Relaxed structures: LaCu2BiO2Te2

In LaCu2BiO2Te2, every Te atom was replaced by S or Se. Each began in the structure of LaCu2BiO2Te2, and the atoms and the lattice relaxed within its symmetry.

LaCu2BiO2Te2 (Cmm2), relaxed in PBEsol (GPAW):
{"group": "Cmm2", "cell": {"a": 5.752, "b": 17.274, "c": 9.322}, "sites": [["Bi", "2a", 0, 0, 0.0098], ["Bi", "4e", 0, 0.1676, 0.2501], ["Cu", "4c", 0.25, 0.25, 0.6331], ["Cu", "8f", 0.2375, 0.4164, 0.6268], ["La", "2b", 0, 0.5, 0.2685], ["La", "4e", 0, 0.3345, 0.9922], ["O", "4c", 0.25, 0.25, 0.1233], ["O", "8f", 0.2449, 0.083, 0.1308], ["Te", "2a", 0, 0, 0.4569], ["Te", "2b", 0, 0.5, 0.8096], ["Te", "4e", 0, 0.1643, 0.8032], ["Te", "4e", 0, 0.3304, 0.4489]]}

LaCu2BiO2S2 (Cmm2), relaxed in PBEsol (GPAW):
{"group": "Cmm2", "cell": {"a": 5.499, "b": 16.484, "c": 8.469}, "sites": [["Bi", "2b", 0, 0.5, 0.9953], ["Bi", "4e", 0, 0.3301, 0.2661], ["Cu", "4c", 0.25, 0.25, 0.6249], ["Cu", "8f", 0.2455, 0.4163, 0.6296], ["La", "2a", 0, 0, 0.2963], ["La", "4e", 0, 0.1635, 0.9638], ["O", "4c", 0.25, 0.25, 0.1233], ["O", "8f", 0.244, 0.4166, 0.1319], ["S", "2a", 0, 0, 0.7928], ["S", "2b", 0, 0.5, 0.4697], ["S", "4e", 0, 0.1649, 0.4677], ["S", "4e", 0, 0.3312, 0.7927]]}

LaCu2BiO2Se2 (Cmm2), relaxed in PBEsol (GPAW):
{"group": "Cmm2", "cell": {"a": 5.595, "b": 16.793, "c": 8.777}, "sites": [["Bi", "2a", 0, 0, 0.9987], ["Bi", "4e", 0, 0.1694, 0.7402], ["Cu", "4c", 0.25, 0.25, 0.3705], ["Cu", "8f", 0.2483, 0.4161, 0.3717], ["La", "2b", 0, 0.5, 0.7139], ["La", "4e", 0, 0.3361, 0.0257], ["O", "4c", 0.25, 0.25, 0.8773], ["O", "8f", 0.2442, 0.0833, 0.8684], ["Se", "2a", 0, 0, 0.5385], ["Se", "2b", 0, 0.5, 0.1988], ["Se", "4e", 0, 0.1669, 0.2], ["Se", "4e", 0, 0.3329, 0.5428]]}

LaCu2BiO2Se2 (Cmm2), held on the lattice of LaCu2BiO2Te2, relaxed in r2SCAN (VASP):
{"group": "Cmm2", "cell": {"a": 5.801, "b": 17.437, "c": 9.505}, "sites": [["Bi", "2a", 0, 0, 0.0154], ["Bi", "4e", 0, 0.1701, 0.2422], ["Cu", "4c", 0.25, 0.25, 0.6286], ["Cu", "8f", 0.2498, 0.4158, 0.6289], ["La", "2b", 0, 0.5, 0.2798], ["La", "4e", 0, 0.3372, 0.9809], ["O", "4c", 0.25, 0.25, 0.1166], ["O", "8f", 0.2432, 0.0832, 0.1327], ["Se", "2a", 0, 0, 0.4726], ["Se", "2b", 0, 0.5, 0.797], ["Se", "4e", 0, 0.1687, 0.7955], ["Se", "4e", 0, 0.3352, 0.4691]]}

LaCu2BiO2Se2 (Cmm2), held on the lattice of LaCu2BiO2Te2, relaxed in PBEsol (GPAW):
{"group": "Cmm2", "cell": {"a": 5.752, "b": 17.274, "c": 9.321}, "sites": [["Bi", "2a", 0, 0, 0.0113], ["Bi", "4e", 0, 0.1698, 0.2465], ["Cu", "4c", 0.25, 0.25, 0.6319], ["Cu", "8f", 0.2453, 0.4164, 0.6287], ["La", "2b", 0, 0.5, 0.2799], ["La", "4e", 0, 0.3368, 0.98], ["O", "4c", 0.25, 0.25, 0.1169], ["O", "8f", 0.2449, 0.0832, 0.1322], ["Se", "2a", 0, 0, 0.4709], ["Se", "2b", 0, 0.5, 0.7977], ["Se", "4e", 0, 0.1672, 0.7951], ["Se", "4e", 0, 0.3336, 0.4663]]}
